Relaxed structures: CuWO4

In CuWO4, every O atom was replaced by S or Se. Each began in the structure of CuWO4, and the atoms and the lattice relaxed within its symmetry.

CuWO4 (P2/c), spin-polarized, not the ground state, relaxed in HSE12 (our DFT code) (doubtful: the result may have an error that comes from the set-up or the analysis):
{"group": "P2/c", "cell": {"a": 4.713, "b": 5.502, "c": 5.064, "beta": 95.46}, "sites": [["Cu", "2e", 0, 0.166, 0.75], ["O", "4g", 0.2516, 0.111, 0.3645], ["O", "4g", 0.2835, 0.3927, 0.9212], ["W", "2f", 0.5, 0.3153, 0.25]]}

CuWO4 (P2/c), spin-polarized, not the ground state, relaxed in LDA (SIESTA) (doubtful):
{"group": "P2/c", "cell": {"a": 4.514, "b": 5.613, "c": 4.888, "beta": 90.28}, "sites": [["Cu", "2e", 0, 0.1663, 0.75], ["O", "4g", 0.2367, 0.1187, 0.0924], ["O", "4g", 0.2763, 0.3944, 0.5693], ["W", "2f", 0.5, 0.3205, 0.25]]}

CuWS4 (P2/c), unstable to distortion according to a learned potential, relaxed in PBEsol (our DFT code) (doubtful: the result may have an error that comes from the set-up or the analysis):
{"group": "P2/c", "cell": {"a": 5.03, "b": 6.84, "c": 5.881, "beta": 91.7}, "sites": [["Cu", "2e", 0, 0.1411, 0.75], ["S", "4g", 0.2169, 0.4, 0.5631], ["S", "4g", 0.2744, 0.1116, 0.0674], ["W", "2f", 0.5, 0.363, 0.25]]}

CuWSe4 (P2/c), unstable to distortion according to a learned potential, relaxed in PBEsol (our DFT code) (doubtful: the result may have an error that comes from the set-up or the analysis):
{"group": "P2/c", "cell": {"a": 5.373, "b": 7.061, "c": 6.131, "beta": 92.6}, "sites": [["Cu", "2e", 0, 0.1232, 0.75], ["Se", "4g", 0.209, 0.3904, 0.5589], ["Se", "4g", 0.2898, 0.1088, 0.0622], ["W", "2f", 0.5, 0.3861, 0.25]]}

CuWSe4 (P2/c), unstable to distortion according to a learned potential, relaxed in LDA (SIESTA) (doubtful: the result may have an error that comes from the set-up or the analysis):
{"group": "P2/c", "cell": {"a": 5.284, "b": 7.235, "c": 6.27, "beta": 91.42}, "sites": [["Cu", "2e", 0, 0.1401, 0.75], ["Se", "4g", 0.2205, 0.4, 0.564], ["Se", "4g", 0.2771, 0.109, 0.0654], ["W", "2f", 0.5, 0.3596, 0.25]]}
